Relaxed structures: Ga4Se3S

One point defect at a time was put into Ga4Se3S: Ga vacancy (site 3 of 4); Ga-on-Se antisite (site 2 of 3). The perfect cell has 32 atoms. Its lattice was held, and the atoms relaxed.

Ga4Se3S (R3m), relaxed in PBE+D3(BJ) (GPAW):
{"group": "R3m", "cell": {"a": 3.738, "c": 47.176}, "sites": [["Ga", "3a", 0, 0, 0.0242], ["Ga", "3a", 0, 0, 0.4748], ["Ga", "3a", 0, 0, 0.5267], ["Ga", "3a", 0, 0, 0.9722], ["S", "3a", 0, 0, 0.6169], ["Se", "3a", 0, 0, 0.1159], ["Se", "3a", 0, 0, 0.2188], ["Se", "3a", 0, 0, 0.7164]]}

A neutral Ga vacancy (site 3 of 4) in Ga4Se3S (R3m), 32-atom cell, spin-polarized, relaxed in PBE+D3(BJ) (GPAW):
{"group": "R3m", "cell": {"a": 7.476, "c": 47.176}, "sites": [["Ga", "3a", 0, 0, 0.4743], ["Ga", "3a", 0, 0, 0.5266], ["Ga", "3a", 0, 0, 0.9984], ["Ga", "9b", 0.0009, 0.5004, 0.5268], ["Ga", "9b", 0.001, 0.5005, 0.4744], ["Ga", "9b", 0.0023, 0.5011, 0.0251], ["Ga", "9b", 0.003, 0.5015, 0.9726], ["S", "3a", 0, 0, 0.8824], ["S", "9b", 0.167, 0.3339, 0.2154], ["Se", "3a", 0, 0, 0.2799], ["Se", "3a", 0, 0, 0.3844], ["Se", "3a", 0, 0, 0.7818], ["Se", "9b", 0.0007, 0.5003, 0.7822], ["Se", "9b", 0.1847, 0.3695, 0.6227], ["Se", "9b", 0.1849, 0.3698, 0.7084]]}

A neutral Ga-on-Se antisite (site 2 of 3) in Ga4Se3S (R3m), 32-atom cell, spin-polarized, relaxed in PBE+D3(BJ) (GPAW):
{"group": "R3m", "cell": {"a": 7.476, "c": 47.176}, "sites": [["Ga", "3a", 0, 0, 0.0263], ["Ga", "3a", 0, 0, 0.3819], ["Ga", "3a", 0, 0, 0.4753], ["Ga", "3a", 0, 0, 0.5273], ["Ga", "3a", 0, 0, 0.9741], ["Ga", "9b", 0.1673, 0.3345, 0.86], ["Ga", "9b", 0.1673, 0.3346, 0.8077], ["Ga", "9b", 0.1693, 0.3387, 0.3079], ["Ga", "9b", 0.1725, 0.345, 0.3602], ["S", "3a", 0, 0, 0.8816], ["S", "9b", 0.0009, 0.5004, 0.8822], ["Se", "3a", 0, 0, 0.2835], ["Se", "3a", 0, 0, 0.7827], ["Se", "9b", 0.1673, 0.3347, 0.615], ["Se", "9b", 0.1679, 0.3358, 0.7193], ["Se", "9b", 0.1686, 0.3373, 0.1155]]}
